Relaxed structures: HfSi

Biaxial strain was applied to HfSi in the (001) plane. Positive strain is tensile. The atoms and the rest of the lattice relaxed, so that the only stress is the imposed one.

HfSi (Pnma), -1% biaxial strain in the (001) plane, relaxed in PBE (VASP):
{"group": "Pnma", "cell": {"a": 6.828, "b": 3.754, "c": 5.273}, "sites": [["Hf", "4c", 0.1739, 0.25, 0.1248], ["Si", "4c", 0.0436, 0.25, 0.6389]]}

HfSi (Pnma), -2% biaxial strain in the (001) plane, relaxed in PBE (VASP):
{"group": "Pnma", "cell": {"a": 6.759, "b": 3.716, "c": 5.303}, "sites": [["Hf", "4c", 0.1723, 0.25, 0.1235], ["Si", "4c", 0.044, 0.25, 0.638]]}

HfSi (Pnma), -3% biaxial strain in the (001) plane, relaxed in PBE (VASP):
{"group": "Pnma", "cell": {"a": 6.69, "b": 3.678, "c": 5.333}, "sites": [["Hf", "4c", 0.1708, 0.25, 0.1221], ["Si", "4c", 0.0443, 0.25, 0.6371]]}

HfSi (Pnma), -3% biaxial strain in the (001) plane, other dimensions held, relaxed in PBE (VASP):
{"group": "Pnma", "cell": {"a": 6.69, "b": 3.678, "c": 5.245}, "sites": [["Hf", "4c", 0.1722, 0.25, 0.1233], ["Si", "4c", 0.044, 0.25, 0.6376]]}
